Relaxed structures: Al3Ni2

Films of Al3Ni2 with (0001) faces were cut to different thicknesses. Each has the bulk's composition, and bare surfaces. The in-plane lattice was held at the bulk's, and all atoms relaxed.

The (0001) surface of Al3Ni2 (P-3m1), 4.9 Å film, relaxed in PBE (VASP):
5
Lattice="4.0421 0 0 -2.021 3.5005 0 0 0 16.4571" pbc="T T F"
Al 0 2.334 6.596
Ni 2.021 1.167 7.422
Al 0 0 8.229
Ni 0 2.334 9.035
Al 2.021 1.167 9.861

The (0001) surface of Al3Ni2 (P-3m1), 4.9 Å film, relaxed in PW91 (SIESTA):
5
Lattice="4.0508 0 0 -2.0254 3.5081 0 0 0 16.4571" pbc="T T F"
Al 0 2.339 6.575
Ni 2.025 1.169 7.412
Al 0 0 8.229
Ni 0 2.339 9.045
Al 2.025 1.169 9.882

The (0001) surface of Al3Ni2 (P-3m1), 9.8 Å film, relaxed in PBE (VASP):
10
Lattice="4.0421 0 0 -2.021 3.5005 0 0 0 21.3631" pbc="T T F"
Al 0 2.334 6.584
Ni 2.021 1.167 7.478
Al 0 0 8.167
Ni 0 2.334 8.996
Al 2.021 1.167 9.926
Al 0 2.334 11.438
Ni 2.021 1.167 12.367
Al 0 0 13.196
Ni 0 2.334 13.885
Al 2.021 1.167 14.779

The (0001) surface of Al3Ni2 (P-3m1), 9.8 Å film, relaxed in PW91 (SIESTA):
10
Lattice="4.0508 0 0 -2.0254 3.5081 0 0 0 21.3631" pbc="T T F"
Al 0 2.339 6.562
Ni 2.025 1.169 7.467
Al 0 0 8.173
Ni 0 2.339 8.994
Al 2.025 1.169 9.924
Al 0 2.339 11.439
Ni 2.025 1.169 12.369
Al 0 0 13.19
Ni 0 2.339 13.896
Al 2.025 1.169 14.801

The (0001) surface of Al3Ni2 (P-3m1), 14.7 Å film, relaxed in PBE (VASP):
15
Lattice="4.0421 0 0 -2.021 3.5005 0 0 0 26.2691" pbc="T T F"
Al 0 2.334 6.543
Ni 2.021 1.167 7.453
Al 0 0 8.159
Ni 0 2.334 8.976
Al 2.021 1.167 9.922
Al 0 2.334 11.401
Ni 2.021 1.167 12.417
Al 0 0 13.135
Ni 0 2.334 13.852
Al 2.021 1.167 14.869
Al 0 2.334 16.347
Ni 2.021 1.167 17.293
Al 0 0 18.11
Ni 0 2.334 18.817
Al 2.021 1.167 19.726

The (0001) surface of Al3Ni2 (P-3m1), 14.7 Å film, relaxed in PW91 (SIESTA):
15
Lattice="4.0508 0 0 -2.0254 3.5081 0 0 0 26.2691" pbc="T T F"
Al 0 2.339 6.514
Ni 2.025 1.169 7.437
Al 0 0 8.157
Ni 0 2.339 8.97
Al 2.025 1.169 9.915
Al 0 2.339 11.396
Ni 2.025 1.169 12.415
Al 0 0 13.135
Ni 0 2.339 13.854
Al 2.025 1.169 14.873
Al 0 2.339 16.354
Ni 2.025 1.169 17.3
Al 0 0 18.112
Ni 0 2.339 18.833
Al 2.025 1.169 19.755

The (0001) surface of Al3Ni2 (P-3m1), 19.6 Å film, relaxed in PBE (VASP):
20
Lattice="4.0421 0 0 -2.021 3.5005 0 0 0 31.1751" pbc="T T F"
Al 0 2.334 6.563
Ni 2.021 1.167 7.468
Al 0 0 8.168
Ni 0 2.334 8.987
Al 2.021 1.167 9.93
Al 0 2.334 11.412
Ni 2.021 1.167 12.415
Al 0 0 13.143
Ni 0 2.334 13.852
Al 2.021 1.167 14.868
Al 0 2.334 16.307
Ni 2.021 1.167 17.323
Al 0 0 18.032
Ni 0 2.334 18.761
Al 2.021 1.167 19.763
Al 0 2.334 21.245
Ni 2.021 1.167 22.188
Al 0 0 23.007
Ni 0 2.334 23.707
Al 2.021 1.167 24.612

The (0001) surface of Al3Ni2 (P-3m1), 19.6 Å film, relaxed in PW91 (SIESTA):
20
Lattice="4.0508 0 0 -2.0254 3.5081 0 0 0 31.1751" pbc="T T F"
Al 0 2.339 6.529
Ni 2.025 1.169 7.447
Al 0 0 8.161
Ni 0 2.339 8.975
Al 2.025 1.169 9.918
Al 0 2.339 11.402
Ni 2.025 1.169 12.408
Al 0 0 13.137
Ni 0 2.339 13.848
Al 2.025 1.169 14.867
Al 0 2.339 16.308
Ni 2.025 1.169 17.327
Al 0 0 18.038
Ni 0 2.339 18.767
Al 2.025 1.169 19.773
Al 0 2.339 21.257
Ni 2.025 1.169 22.2
Al 0 0 23.014
Ni 0 2.339 23.728
Al 2.025 1.169 24.646
